Computed properties of Ti4LiCu (Cmmm)

This crystal was modelled from Zr4PdCu (Cmmm) by replacing Pd by Li, then replacing Zr by Ti.

How was it computed?
r2SCAN: meta-GGA DFT (our DFT code), gave the structure
HSE06: hybrid DFT (our DFT code), relaxed for itself
PBEsol: plane-wave DFT (our DFT code), relaxed for itself
PET-OMat-S: machine-learned potential, relaxed for itself

Computing times, on virtual CPUs of a shared AMD EPYC server
Method | k-points | One run
r2SCAN (our DFT code) | 10×10×9 | 63 s on 1 CPU
PBEsol (our DFT code) | 10×10×9 | 51 s on 1 CPU
SCAN+rVV10 (VASP) | 10×10×9 | not given
r2SCAN (our DFT code, second run) | 10×10×9 | 51 s on 1 CPU
HSE06 (our DFT code) | 8×8×7 | 54 s on 6 CPUs
PET-OMat-S | n/a | under 1 s on 1 CPU
One run is the wall time to compute the 6-atom cell from scratch, at fixed geometry with those k-points, plus any analysis of its bands, orbitals and charges, which differs between methods.

HSE06 tends to make a metal's bands too wide and its moments too large, so a GGA is often nearer to measurement. The density of states is a broadened average over interpolated bands, and can be 20% or more from the value at the Fermi level itself.

Where are the atoms?
The crystal is orthorhombic (Cmmm). Its primitive cell in extended XYZ format, in Å:
6
Lattice="2.0684 -5.491 0 2.0684 5.491 0 0 0 4.1447" pbc="T T T"
Cu 2.068 0 2.072
Ti 2.068 -1.83 0
Ti 2.068 1.83 0
Ti 2.068 -3.693 2.072
Ti 2.068 3.693 2.072
Li 0 0 0

What does the calculation predict?
Property | Method and value
Formation energy (eV/atom) | r2SCAN gives 0.039, HSE06 gives 0.040, PBEsol gives 0.032, PET-OMat-S gives 0.020
Volume per atom (Å³) | r2SCAN gives 15.69, HSE06 gives 15.84, PBEsol gives 15.26, PET-OMat-S gives 15.84
Bulk modulus (GPa) | PBEsol gives 99, PET-OMat-S gives 87
Density of states at E_F (states/eV per atom) | r2SCAN gives 0.67, HSE06 gives 0.42, PBEsol gives 0.73
Shear modulus (GPa) | PBEsol gives 42, PET-OMat-S gives 40
Debye temperature from elasticity (K) | PBEsol gives 397, PET-OMat-S gives 393

It has no band gap in r2SCAN, and the states at the Fermi level are mainly Ti d. It has none in HSE06 either.

What is known of its stability?
At 0 K, r2SCAN finds no imaginary vibration at the zone centre. In r2SCAN it is unstable against its elements.